Hexagonal PdPtSi from first principles

PdPtSi was modelled from PdPtGe (P63mc) by replacing Ge by Si.

How was it computed?
The geometry is from r2SCAN (VASP, 500 eV cutoff) under symmetry constraints. Values from PBEsol (VASP) and the machine-learned potential PET-OMat-S follow a separate relaxation.

Computing times, on virtual CPUs of a shared Intel Xeon server
Method | k-points | One run
r2SCAN (VASP) | 12×12×6 | not given
r2SCAN (GPAW) | 12×12×6 | 5.3 min on 4 CPUs
PBEsol (VASP) | 12×12×6 | not given
OFR2 (VASP) | 12×12×6 | not given
PET-OMat-S | n/a | under 1 s on 1 CPU
PBEsol+DMFT (w2dynamics) | 16×16×8 | not given
One run is the wall time to compute the 6-atom cell from scratch, at fixed geometry with those k-points, plus any analysis of its bands, orbitals and charges, which differs between methods. DMFT's k-points and times are for primitive cells, which can have fewer atoms, and one run covers its bands and all the iterations of its loop.

The density of states is a broadened average over interpolated bands, and can be 20% or more from the value at the Fermi level itself.

What does the calculation predict?
Property | r2SCAN | PBEsol | PET-OMat-S
Formation energy (eV/atom) | −0.705 | −0.720 | −0.677
Volume per atom (Å³) | 15.12 | 14.80 | 15.30
Bulk modulus (GPa) | n/a | n/a | 162
Density of states within 0.4 eV of E_F (states/eV per atom) | 0.29 | 0.30 | n/a

It has no band gap in r2SCAN, and the states at the Fermi level are mainly Pd d and Pt d. Dynamical mean-field theory (PBEsol+DMFT in w2dynamics; U = 5.1 eV and J = 0.7 eV on Pd d) describes the paramagnet at 600 K. Such results depend on U and J. The paramagnet is a Fermi liquid. It has a mass enhancement of 1.0 and no large unscreened d moment.

What is known of its stability?
At 0 K, PET-OMat-S finds no imaginary vibration in a supercell of 48 atoms.

Where are the atoms?
data_PdPtSi
_symmetry_space_group_name_H-M 'P63mc'
_symmetry_Int_Tables_number 186
_cell_length_a 3.983
_cell_length_b 3.983
_cell_length_c 6.602
_cell_angle_alpha 90
_cell_angle_beta 90
_cell_angle_gamma 120
loop_
_atom_site_label
_atom_site_fract_x
_atom_site_fract_y
_atom_site_fract_z
Si1 0.6667 0.3333 0.3604
Pd1 0 0 0.4925
Pt1 0.3333 0.6667 0.2369